Relaxed structures: RbMgCrBr6

In RbMgCrBr6, every Br atom was replaced by Cl or I. Each began in the structure of RbMgCrBr6, and the atoms and the lattice relaxed within its symmetry.

RbMgCrBr6 (P312), spin-polarized, relaxed in PBEsol (VASP):
{"group": "P312", "cell": {"a": 6.642, "c": 7.703}, "sites": [["Br", "6l", 0.3737, 0.0177, 0.3112], ["Cr", "1f", "2/3", "1/3", 0.5], ["Mg", "1d", "1/3", "2/3", 0.5], ["Rb", "1a", 0, 0, 0]]}

RbMgCrBr6 (P312), spin-polarized, relaxed in r2SCAN (VASP):
{"group": "P312", "cell": {"a": 6.705, "c": 7.753}, "sites": [["Br", "6l", 0.3729, 0.0155, 0.311], ["Cr", "1f", "2/3", "1/3", 0.5], ["Mg", "1d", "1/3", "2/3", 0.5], ["Rb", "1a", 0, 0, 0]]}

RbMgCrCl6 (P312), spin-polarized, relaxed in PBEsol (VASP):
{"group": "P312", "cell": {"a": 6.254, "c": 7.32}, "sites": [["Cl", "6l", 0.3756, 0.0182, 0.3148], ["Cr", "1f", "2/3", "1/3", 0.5], ["Mg", "1d", "1/3", "2/3", 0.5], ["Rb", "1a", 0, 0, 0]]}

RbMgCrCl6 (P312), spin-polarized, relaxed in r2SCAN (VASP):
{"group": "P312", "cell": {"a": 6.293, "c": 7.386}, "sites": [["Cl", "6l", 0.374, 0.0158, 0.3151], ["Cr", "1f", "2/3", "1/3", 0.5], ["Mg", "1d", "1/3", "2/3", 0.5], ["Rb", "1a", 0, 0, 0]]}

RbMgCrI6 (P312), spin-polarized, relaxed in PBEsol (VASP):
{"group": "P312", "cell": {"a": 7.205, "c": 8.224}, "sites": [["Cr", "1f", "2/3", "1/3", 0.5], ["I", "6l", 0.3722, 0.0178, 0.3075], ["Mg", "1d", "1/3", "2/3", 0.5], ["Rb", "1a", 0, 0, 0]]}

RbMgCrI6 (P312), spin-polarized, relaxed in r2SCAN (VASP):
{"group": "P312", "cell": {"a": 7.328, "c": 8.253}, "sites": [["Cr", "1f", "2/3", "1/3", 0.5], ["I", "6l", 0.3727, 0.0153, 0.3056], ["Mg", "1d", "1/3", "2/3", 0.5], ["Rb", "1a", 0, 0, 0]]}

RbMgCrCl6 (P312), held on the lattice of RbMgCrBr6, spin-polarized, relaxed in HSE06 (VASP):
{"group": "P312", "cell": {"a": 6.738, "c": 7.81}, "sites": [["Cl", "6l", 0.391, 0.0218, 0.3283], ["Cr", "1f", "2/3", "1/3", 0.5], ["Mg", "1d", "1/3", "2/3", 0.5], ["Rb", "1a", 0, 0, 0]]}

RbMgCrCl6 (P312), held on the lattice of RbMgCrBr6, spin-polarized, relaxed in PBEsol (VASP):
{"group": "P312", "cell": {"a": 6.642, "c": 7.703}, "sites": [["Cl", "6l", 0.3896, 0.023, 0.327], ["Cr", "1f", "2/3", "1/3", 0.5], ["Mg", "1d", "1/3", "2/3", 0.5], ["Rb", "1a", 0, 0, 0]]}

RbMgCrCl6 (P312), held on the lattice of RbMgCrBr6, spin-polarized, relaxed in r2SCAN (VASP):
{"group": "P312", "cell": {"a": 6.705, "c": 7.753}, "sites": [["Cl", "6l", 0.3882, 0.0206, 0.3267], ["Cr", "1f", "2/3", "1/3", 0.5], ["Mg", "1d", "1/3", "2/3", 0.5], ["Rb", "1a", 0, 0, 0]]}
